Relaxed structures: Bi2VAsO8

In Bi2VAsO8, one Bi atom in 4 (site 2 of 2) was replaced by Si, Cd or Pb. All runs used one cell of 24 atoms, in which the atoms and the lattice relaxed.

Si substituting for Bi (site 2 of 2) in Bi2VAsO8 (C2), 1 in 4, spin-polarized, relaxed in PBE (VASP):
24
Lattice="-2.668 2.5915 6.266 2.668 -2.5915 6.266 4.9767 4.8249 0" pbc="T T T"
O 1.39 1.42 1.052
O 5.897 3.543 2.785
Bi -0.09 2.502 3.174
As 2.399 4.914 3.171
O 1.754 1.077 4.05
O 3.217 3.704 4.094
O -0.814 1.361 5.335
O 0.634 3.643 5.335
O 4.509 0.94 5.573
O 5.624 3.705 5.573
Bi 2.702 2.337 5.744
V -0.074 0.18 6.361
V -0.105 4.824 6.361
O 1.098 0.993 7.318
O 3.515 4.24 7.266
O 1.282 5.589 7.266
Si 2.399 4.914 8.342
O 3.898 1.541 8.444
O 6.235 3.105 8.444
O 1.568 3.694 9.051
As -0.09 2.502 9.227
O 0.735 1.335 10.316
O 4.248 3.533 10.36
Bi 4.763 4.9 12.01

Cd substituting for Bi (site 2 of 2) in Bi2VAsO8 (C2), 1 in 4, relaxed in PBE (VASP):
24
Lattice="-2.5582 2.5602 5.865 2.5582 -2.5602 5.865 5.1208 5.1246 0" pbc="T T T"
O 1.252 1.829 0.931
O 3.842 3.295 0.891
Cd 5.12 2.563 2.939
As 2.561 5.124 2.983
O 1.798 1.247 3.832
O 3.337 3.869 3.883
O -0.718 1.31 4.939
O 0.72 3.812 4.939
O 4.368 1.281 4.976
O 5.872 3.846 4.976
V 0.016 -0.002 5.866
V 5.102 0.004 5.866
Bi 2.583 2.62 5.867
Bi 2.54 7.627 5.867
O 1.308 0.733 6.796
O 3.839 4.392 6.756
O -1.255 1.778 7.847
O 1.258 3.344 7.847
O 3.876 1.808 7.891
O 6.363 3.319 7.891
As 0.001 2.561 8.742
Bi 2.559 0.001 8.79
O 0.762 1.316 9.697
O 4.344 3.818 9.748

Pb substituting for Bi (site 2 of 2) in Bi2VAsO8 (C2), 1 in 4, relaxed in PBE (VASP):
24
Lattice="-2.5834 2.5792 5.9308 2.5834 -2.5792 5.9308 5.1677 5.1594 0" pbc="T T T"
O 1.283 1.848 0.922
O 3.87 3.312 0.891
As 2.584 0 2.971
Bi 0 2.579 2.977
O 1.84 1.262 3.895
O 3.325 3.901 3.905
O -0.719 1.307 5.009
O 4.417 1.283 5.03
O 0.719 3.852 5.009
O 5.918 3.877 5.03
V 0.008 0.011 5.928
Bi 2.597 2.581 5.929
Bi 7.738 2.578 5.929
V -0.008 5.148 5.928
O 3.882 4.427 6.822
O 1.3 0.732 6.853
O -1.258 1.838 7.961
O 3.904 1.84 7.972
O 1.258 3.32 7.961
O 6.431 3.32 7.972
As 5.167 2.58 8.895
Pb 2.584 5.159 8.89
O 0.743 1.318 9.826
O 4.427 3.838 9.835
